Relaxed structures: NiSi2

The amount of Cu in NiSi2 was varied, by putting it in place of one Ni atom in cells of 24 and 12 atoms. In each cell the atoms and the lattice relaxed.

Cu substituting for Ni in NiSi2 (Fm-3m), 12.5% Cu, relaxed in PBEsol (VASP):
{"group": "Fm-3m", "cell": {"a": 10.842}, "sites": [["Cu", "4a", 0, 0, 0], ["Ni", "4b", 0, 0, 0.5], ["Ni", "24d", 0, 0.25, 0.25], ["Si", "32f", 0.1246, 0.1246, 0.3754], ["Si", "32f", 0.1271, 0.1271, 0.1271]]}

Cu substituting for Ni in NiSi2 (Fm-3m), 25% Cu, relaxed in PBEsol (VASP):
{"group": "Pm-3m", "cell": {"a": 5.45}, "sites": [["Cu", "1a", 0, 0, 0], ["Ni", "3c", 0, 0.5, 0.5], ["Si", "8g", 0.2533, 0.2533, 0.2533]]}
